Relaxed structures: Co9S8

In Co9S8, one Co atom in 18 (7-fold site) was replaced by Mn, Fe or Zn. All runs used one cell of 34 atoms, in which the atoms and the lattice relaxed.

Mn substituting for Co (7-fold site) in Co9S8 (I4/mmm), 1 in 18, spin-polarized, relaxed in PBE:
34
Lattice="-4.8951 -0.01 4.8951 -4.9082 0 -4.9082 -0.01 -9.8078 0.01" pbc="T T T"
Co -3.688 -8.574 -3.659
Co -3.677 -1.241 -3.665
S -4.901 -4.904 -2.577
S -2.457 -2.437 -2.451
S -4.914 -0.008 -2.34
Co -1.25 -8.574 -1.22
Mn -3.66 -6.151 -1.248
Co -6.163 -6.147 -1.248
Co -6.143 -3.666 -1.236
Co -3.666 -3.646 -1.242
Co -1.243 -1.241 -1.231
S -4.902 -7.478 -0.006
S -0.015 -7.248 0.015
S -7.471 -4.9 -0.007
S -2.331 -4.904 -0.007
S -0.003 -2.568 0.003
S -4.903 -2.336 -0.006
S -7.246 -0.015 -0.007
Co -4.914 -0.016 0.005
S -2.568 -0.008 0.006
Co -6.133 -6.121 1.225
Co -6.142 -3.655 1.234
Co -3.672 -3.666 1.235
Co -1.246 -1.252 1.246
Co -1.253 -8.585 1.253
Co -3.66 -6.147 1.254
S -4.901 -0.015 2.338
S -7.318 -7.387 2.41
S -2.462 -7.365 2.462
S -2.453 -2.473 2.453
S -4.901 -4.9 2.563
Co -3.668 -8.581 3.668
Co -3.659 -1.252 3.659
Co -4.893 -4.898 4.893

Fe substituting for Co (7-fold site) in Co9S8 (I4/mmm), 1 in 18, relaxed in PBE (doubtful):
34
Lattice="-4.8947 -0.001 4.8947 -4.8953 0 -4.8953 -0.001 -9.7911 0.001" pbc="T T T"
Co -3.654 -8.548 -3.651
Co -3.66 -1.234 -3.66
S -4.882 -4.908 -2.56
S -2.463 -7.316 -2.432
S -4.895 -0.001 -2.335
Co -1.245 -8.548 -1.241
Co -6.147 -6.138 -1.24
Fe -3.668 -6.122 -1.228
Co -6.128 -3.663 -1.235
Co -3.653 -3.643 -1.242
Co -1.235 -1.234 -1.236
S -4.885 -7.454 -0.01
S -0.004 -7.232 0.004
S -7.458 -4.895 0
S -2.335 -4.908 -0.013
S -4.892 -2.332 -0.003
S -7.228 0 0.001
Co -4.895 -0.007 0
S -2.561 -0.001 0
Co -1.239 -8.562 1.239
Co -6.132 -6.128 1.237
Co -6.132 -3.65 1.237
Co -3.66 -3.663 1.233
Co -1.24 -1.245 1.24
Co -3.655 -6.138 1.252
S -4.896 0 2.333
S -2.447 -2.462 2.447
S -7.34 -2.439 2.444
S -2.451 -7.354 2.451
S -4.895 -4.895 2.562
Co -3.662 -8.559 3.662
Co -3.654 -1.244 3.654
Co -4.89 -4.894 4.89
S -4.893 -2.566 4.893

Zn substituting for Co (7-fold site) in Co9S8 (I4/mmm), 1 in 18, relaxed in PBE:
34
Lattice="-4.9307 0.0133 4.9307 -4.9204 0 -4.9204 0.0133 -9.8464 -0.0133" pbc="T T T"
Co -3.68 -1.269 -3.659
S -5.012 -4.805 -2.616
S -2.467 -2.492 -2.454
S -4.928 -0.009 -2.35
Zn -3.584 -6.235 -1.336
Co -6.135 -6.145 -1.263
Co -3.695 -3.7 -1.226
Co -6.191 -3.636 -1.232
Co -1.261 -1.269 -1.241
Co -4.941 -9.836 0.02
S -7.487 -4.902 0
Co -0.01 -4.884 0.01
S -0.004 -2.554 0.004
S -4.94 -2.341 0.02
S -7.298 -0.01 0.003
S -2.57 -0.009 0.008
S -4.995 -7.531 0.075
S -2.305 -4.805 0.092
Co -8.625 -8.638 1.2
Co -1.226 -8.599 1.226
Co -6.146 -6.126 1.225
Co -3.658 -6.145 1.214
Co -1.249 -1.238 1.249
Co -6.171 -3.674 1.25
Co -3.688 -3.636 1.271
S -7.259 -7.523 2.338
S -2.429 -7.365 2.429
S -4.923 -0.01 2.377
S -2.484 -2.409 2.484
S -4.921 -4.902 2.566
Co -3.646 -8.576 3.646
Co -6.12 -8.638 3.705
Co -3.702 -1.222 3.702
S -4.908 -7.268 4.908
